Trigonal Lu4Ti3O12 from first principles

This crystal was modelled from La4Ti3O12 (R-3) by replacing La by Lu.

PBE: plane-wave DFT, gave the structure
HSE06: hybrid DFT, at the PBE geometry
SevenNet-l3i5: machine-learned potential, relaxed for itself
r2SCAN+D3(BJ): meta-GGA DFT, relaxed for itself

Computing times, on virtual CPUs of a shared Intel Xeon (Granite Rapids) server
Method | k-points | One run
PBE | 4×4×4 | 98 s on 1 CPU
r2SCAN+D3(BJ) | 4×4×4 | 65 s on 2 CPUs
HSE06 | 3×3×3 | 3.3 min on 2 CPUs
SevenNet-l3i5 | n/a | 1.5 s on 1 CPU
One run is the wall time to compute the 19-atom cell from scratch, at fixed geometry with those k-points, plus any analysis of its bands, orbitals and charges, which differs between methods.

data_Lu4Ti3O12
_symmetry_space_group_name_H-M 'R-3'
_symmetry_Int_Tables_number 148
_cell_length_a 5.398
_cell_length_b 5.398
_cell_length_c 25.726
_cell_angle_alpha 90
_cell_angle_beta 90
_cell_angle_gamma 120
loop_
_atom_site_label
_atom_site_fract_x
_atom_site_fract_y
_atom_site_fract_z
O1 0.0535 0.3183 0.2107
O2 0.0722 0.3376 0.0411
Ti1 0 0 0
Ti2 0 0 0.4214
Lu1 0 0 0.1443
Lu2 0 0 0.2794

Lu has 6 O at 2.20 to 2.38 Å; Ti has 6 O at 1.94 to 2.02 Å.

Property | Method and value
Band gap (eV) | PBE gives 2.70, HSE06 gives 4.24
Formation energy (eV/atom) | PBE gives −3.252, SevenNet-l3i5 gives −3.350
Volume per atom (Å³) | PBE gives 11.39, SevenNet-l3i5 gives 11.31, r2SCAN+D3(BJ) gives 10.94
Bulk modulus (GPa) | PBE gives 161, SevenNet-l3i5 gives 159
Harmonic-mean electron mass (m_e) | PBE gives 1.456
Harmonic-mean hole mass (m_e) | PBE gives 0.92
Shear modulus (GPa) | PBE gives 89, SevenNet-l3i5 gives 86
Highest TO phonon at Γ (cm⁻¹) | PBE gives 741, SevenNet-l3i5 gives 743

In PBE the gap is direct; the valence edge is mainly O p; the conduction edge is mainly Ti d.

At 0 K, PBE finds no imaginary vibration at the zone centre, though SevenNet-l3i5 finds a vibration that is very soft or unstable.